Relaxed structures: CaZnGe

One point defect at a time was put into CaZnGe: Zn vacancy; Ca-on-Ge antisite (3-fold site); Zn-on-Ge antisite (3-fold site). The perfect cell has 27 atoms. Its lattice was held, and the atoms relaxed.

CaZnGe (P31m), relaxed in r2SCAN:
{"group": "P31m", "cell": {"a": 6.956, "c": 4.371}, "sites": [["Ca", "3c", 0, 0.4255, 0], ["Ge", "1a", 0, 0, 0.9999], ["Ge", "2b", "1/3", "2/3", 0.5], ["Zn", "3c", 0, 0.7478, 0.5]]}

CaZnGe (started in P31m), relaxed in PBEsol:
{"group": "P-62m", "cell": {"a": 6.881, "c": 4.345}, "sites": [["Ca", "3g", 0, 0.5724, 0.5], ["Ge", "1b", 0, 0, 0.5], ["Ge", "2c", "1/3", "2/3", 0], ["Zn", "3f", 0, 0.249, 0]]}

CaZnGe (P31m), relaxed in r2SCAN+D3(BJ)+SOC:
{"group": "P31m", "cell": {"a": 6.898, "c": 4.342}, "sites": [["Ca", "3c", 0, 0.5735, 0], ["Ge", "1a", 0, 0, 0.0001], ["Ge", "2b", "1/3", "2/3", 0.5], ["Zn", "3c", 0, 0.251, 0.5]]}

A neutral Zn vacancy in CaZnGe (P31m), 27-atom cell, relaxed in r2SCAN:
26
Lattice="6.9556 0 4.3708 -3.4778 6.0238 4.3708 -3.4778 -6.0238 4.3708" pbc="T T T"
Ge 0.056 0 0.126
Ca -1.503 -2.563 4.344
Ge 0.023 0 4.309
Ca 3.048 0 4.265
Ca -1.503 2.563 4.344
Zn -2.589 -4.487 6.547
Ge 3.467 -2.011 6.534
Zn 5.222 0 6.512
Ge 3.467 2.011 6.534
Zn -2.589 4.487 6.547
Ge -0.058 -3.89 6.572
Ge -3.485 -1.98 6.565
Zn 0.844 -1.447 6.572
Zn -1.764 0 6.593
Zn 0.844 1.447 6.572
Ge -3.485 1.98 6.565
Ge -0.058 3.89 6.572
Ca 1.986 -3.45 8.726
Ge 0.021 0 8.673
Ca 2.982 0 8.716
Ca 1.986 3.45 8.726
Ca -1.513 -2.553 8.787
Ca -1.513 2.553 8.787
Ca -3.908 0 8.875
Zn 0.874 -1.444 10.921
Zn 0.874 1.444 10.921

A neutral Zn vacancy in CaZnGe (P31m), 27-atom cell, relaxed in PBEsol:
26
Lattice="6.8806 0 4.3445 -3.4403 5.9588 4.3445 -3.4403 -5.9588 4.3445" pbc="T T T"
Ge 0.039 0 0.088
Ca 3.027 0 4.248
Ca -1.49 -2.544 4.32
Ge 0.028 0 4.293
Ca -1.49 2.544 4.32
Zn -2.569 -4.462 6.503
Ge -0.043 -3.863 6.529
Ge -3.444 -1.964 6.526
Ge 3.43 -1.984 6.497
Zn 0.834 -1.419 6.534
Zn -1.718 0 6.543
Zn 5.184 0 6.482
Zn 0.834 1.419 6.534
Ge -3.444 1.964 6.526
Ge 3.43 1.984 6.497
Ge -0.043 3.863 6.529
Zn -2.569 4.462 6.503
Ge 0.004 0 8.65
Ca 1.96 -3.397 8.681
Ca -1.499 -2.544 8.724
Ca 2.954 0 8.671
Ca -1.499 2.544 8.724
Ca 1.96 3.397 8.681
Ca -3.86 0 8.803
Zn 0.847 -1.423 10.86
Zn 0.847 1.423 10.86

A neutral Ca-on-Ge antisite (3-fold site) in CaZnGe (P31m), 27-atom cell, relaxed in r2SCAN:
{"group": "R3", "cell": {"a": 12.048, "c": 13.112}, "sites": [["Ca", "3a", 0, 0, 0.1475], ["Ca", "9b", 0.1805, 0.4555, 0.6532], ["Ca", "9b", 0.1887, 0.4677, 0.0038], ["Ca", "9b", 0.189, 0.0497, 0.6708], ["Ge", "3a", 0, 0, 0.498], ["Ge", "3a", 0, 0, 0.8447], ["Ge", "9b", 0.0024, 0.3415, 0.8317], ["Ge", "9b", 0.0037, 0.6675, 0.3376], ["Zn", "9b", 0.0656, 0.5832, 0.8409], ["Zn", "9b", 0.074, 0.5786, 0.5005], ["Zn", "9b", 0.0763, 0.8325, 0.4981]]}

A neutral Ca-on-Ge antisite (3-fold site) in CaZnGe (P31m), 27-atom cell, relaxed in PBEsol:
{"group": "R3", "cell": {"a": 11.918, "c": 13.034}, "sites": [["Ca", "3a", 0, 0, 0.4901], ["Ca", "9b", 0.1828, 0.4599, 0.9883], ["Ca", "9b", 0.1868, 0.4668, 0.3386], ["Ca", "9b", 0.1886, 0.0485, 0.0029], ["Ge", "3a", 0, 0, 0.1744], ["Ge", "3a", 0, 0, 0.8305], ["Ge", "9b", 0.0032, 0.34, 0.1656], ["Ge", "9b", 0.0034, 0.6678, 0.6691], ["Zn", "9b", 0.0626, 0.5813, 0.1713], ["Zn", "9b", 0.0751, 0.5809, 0.8336], ["Zn", "9b", 0.0782, 0.832, 0.8322]]}

A neutral Zn-on-Ge antisite (3-fold site) in CaZnGe (P31m), 27-atom cell, relaxed in r2SCAN:
{"group": "R3", "cell": {"a": 12.048, "c": 13.112}, "sites": [["Ca", "9b", 0.188, 0.4723, 0.9983], ["Ca", "9b", 0.1889, 0.4712, 0.6684], ["Ca", "9b", 0.1903, 0.0485, 0.6666], ["Ge", "3a", 0, 0, 0.4958], ["Ge", "3a", 0, 0, 0.8381], ["Ge", "9b", 0.0002, 0.6656, 0.9999], ["Ge", "9b", 0.0016, 0.3367, 0.1666], ["Zn", "3a", 0, 0, 0.1662], ["Zn", "9b", 0.0793, 0.8338, 0.1669], ["Zn", "9b", 0.081, 0.8317, 0.4988], ["Zn", "9b", 0.0836, 0.5817, 0.5011]]}

A neutral Zn-on-Ge antisite (3-fold site) in CaZnGe (P31m), 27-atom cell, relaxed in PBEsol:
{"group": "R3", "cell": {"a": 11.918, "c": 13.034}, "sites": [["Ca", "9b", 0.1879, 0.4737, 0.3318], ["Ca", "9b", 0.1886, 0.4725, 0.0013], ["Ca", "9b", 0.1897, 0.0474, 0.0002], ["Ge", "3a", 0, 0, 0.1706], ["Ge", "3a", 0, 0, 0.83], ["Ge", "9b", 0.0004, 0.6659, 0.3332], ["Ge", "9b", 0.0014, 0.3315, 0.8333], ["Zn", "3a", 0, 0, 0.4995], ["Zn", "9b", 0.0791, 0.8322, 0.5], ["Zn", "9b", 0.0802, 0.8303, 0.8326], ["Zn", "9b", 0.0824, 0.5825, 0.8342]]}

A neutral Zn-on-Ge antisite (3-fold site) in CaZnGe (P31m), 27-atom cell, relaxed in r2SCAN+D3(BJ)+SOC:
{"group": "R3", "cell": {"a": 11.947, "c": 13.026}, "sites": [["Ca", "9b", 0.1879, 0.473, 0.3315], ["Ca", "9b", 0.1887, 0.4718, 0.0018], ["Ca", "9b", 0.1898, 0.0478, 0.0001], ["Ge", "3a", 0, 0, 0.1713], ["Ge", "3a", 0, 0, 0.8293], ["Ge", "9b", 0.0002, 0.6655, 0.3332], ["Ge", "9b", 0.0017, 0.3368, 0.4999], ["Zn", "3a", 0, 0, 0.4995], ["Zn", "9b", 0.0794, 0.8331, 0.5002], ["Zn", "9b", 0.0805, 0.8311, 0.8322], ["Zn", "9b", 0.0831, 0.5821, 0.8344]]}
